Relaxed structures: C

In strained C, one C atom in 32 was replaced by B or Ga. All runs used one cell of 32 atoms, in which the atoms and the lattice normal to the strained plane relaxed.

B substituting for C in C (R-3m), under +0.5% of biaxial strain in the (111) plane, 1 in 32, relaxed in PBEsol (VASP):
{"group": "R3m", "cell": {"a": 10.11, "c": 6.178}, "sites": [["B", "3a", 0, 0, 0.75], ["C", "3a", 0, 0, 0.4927], ["C", "9b", 0.0007, 0.5003, 0.501], ["C", "9b", 0.0833, 0.1666, 0.4154], ["C", "9b", 0.0836, 0.1671, 0.1654], ["C", "9b", 0.1667, 0.3333, 0.0833], ["C", "9b", 0.1676, 0.0838, 0.0836], ["C", "9b", 0.1715, 0.0858, 0.8358], ["C", "18c", 0.083, 0.4158, 0.4172], ["C", "18c", 0.0842, 0.4168, 0.1668]]}

Ga substituting for C in C (R-3m), under +0.5% of biaxial strain in the (111) plane, 1 in 32, spin-polarized, relaxed in PBEsol (VASP):
{"group": "R3m", "cell": {"a": 10.11, "c": 6.298}, "sites": [["C", "3a", 0, 0, 0.5389], ["C", "9b", 0.0856, 0.1712, 0.9134], ["C", "9b", 0.0963, 0.1927, 0.1516], ["C", "9b", 0.1667, 0.3334, 0.5838], ["C", "9b", 0.1674, 0.3348, 0.8283], ["C", "9b", 0.1675, 0.0838, 0.5919], ["C", "9b", 0.1694, 0.0847, 0.8369], ["C", "18c", 0.0018, 0.2544, 0.2478], ["C", "18c", 0.0032, 0.2502, 0.5006], ["Ga", "3a", 0, 0, 0.2533]]}
